Relaxed structures: YBi2O4Cl

In YBi2O4Cl, one Cl atom in 4 was replaced by S, Br or I. All runs used one cell of 32 atoms, in which the atoms and the lattice relaxed.

YBi2O4Cl (P4/mmm), relaxed in r2SCAN (VASP):
{"group": "P4/mmm", "cell": {"a": 3.864, "c": 8.971}, "sites": [["Bi", "2h", 0.5, 0.5, 0.278], ["Cl", "1b", 0, 0, 0.5], ["O", "4i", 0, 0.5, 0.1539], ["Y", "1a", 0, 0, 0]]}

S substituting for Cl in YBi2O4Cl (P4/mmm), 1 in 4, spin-polarized, relaxed in r2SCAN (VASP):
{"group": "I4/mmm", "cell": {"a": 7.714, "c": 17.887}, "sites": [["Bi", "16m", 0.2469, 0.2469, 0.1102], ["Cl", "2b", 0, 0, 0.5], ["Cl", "4c", 0, 0.5, 0], ["O", "16n", 0, 0.2496, 0.1742], ["O", "16n", 0, 0.251, 0.3286], ["S", "2a", 0, 0, 0], ["Y", "4d", 0, 0.5, 0.25], ["Y", "4e", 0, 0, 0.2527]]}

S substituting for Cl in YBi2O4Cl (P4/mmm), 1 in 4, spin-polarized, relaxed in PBEsol (VASP):
{"group": "I4/mmm", "cell": {"a": 7.67, "c": 17.582}, "sites": [["Bi", "16m", 0.246, 0.246, 0.1079], ["Cl", "2b", 0, 0, 0.5], ["Cl", "4c", 0, 0.5, 0], ["O", "16n", 0, 0.2494, 0.174], ["O", "16n", 0, 0.2514, 0.3295], ["S", "2a", 0, 0, 0], ["Y", "4d", 0, 0.5, 0.25], ["Y", "4e", 0, 0, 0.2536]]}

Br substituting for Cl in YBi2O4Cl (P4/mmm), 1 in 4, relaxed in r2SCAN (VASP):
{"group": "I4/mmm", "cell": {"a": 7.739, "c": 18.087}, "sites": [["Bi", "16m", 0.2491, 0.2491, 0.3878], ["Br", "2a", 0, 0, 0], ["Cl", "2b", 0, 0, 0.5], ["Cl", "4c", 0, 0.5, 0], ["O", "16n", 0, 0.2497, 0.3257], ["O", "16n", 0, 0.2504, 0.1731], ["Y", "4d", 0, 0.5, 0.25], ["Y", "4e", 0, 0, 0.2492]]}

Br substituting for Cl in YBi2O4Cl (P4/mmm), 1 in 4, relaxed in PBEsol (VASP):
{"group": "I4/mmm", "cell": {"a": 7.7, "c": 17.787}, "sites": [["Bi", "16m", 0.2491, 0.2491, 0.3899], ["Br", "2a", 0, 0, 0], ["Cl", "2b", 0, 0, 0.5], ["Cl", "4c", 0, 0.5, 0], ["O", "16n", 0, 0.2497, 0.3263], ["O", "16n", 0, 0.2504, 0.1726], ["Y", "4d", 0, 0.5, 0.25], ["Y", "4e", 0, 0, 0.2492]]}

I substituting for Cl in YBi2O4Cl (P4/mmm), 1 in 4, relaxed in r2SCAN (VASP):
{"group": "I4/mmm", "cell": {"a": 7.756, "c": 18.362}, "sites": [["Bi", "16m", 0.2476, 0.2476, 0.3855], ["Cl", "2b", 0, 0, 0.5], ["Cl", "4c", 0, 0.5, 0], ["I", "2a", 0, 0, 0], ["O", "16n", 0, 0.2493, 0.3237], ["O", "16n", 0, 0.251, 0.1735], ["Y", "4d", 0, 0.5, 0.25], ["Y", "4e", 0, 0, 0.248]]}

I substituting for Cl in YBi2O4Cl (P4/mmm), 1 in 4, relaxed in PBEsol (VASP):
{"group": "I4/mmm", "cell": {"a": 7.717, "c": 18.048}, "sites": [["Bi", "16m", 0.2476, 0.2476, 0.3876], ["Cl", "2b", 0, 0, 0.5], ["Cl", "4c", 0, 0.5, 0], ["I", "2a", 0, 0, 0], ["O", "16n", 0, 0.2493, 0.3242], ["O", "16n", 0, 0.2511, 0.1729], ["Y", "4d", 0, 0.5, 0.25], ["Y", "4e", 0, 0, 0.2479]]}
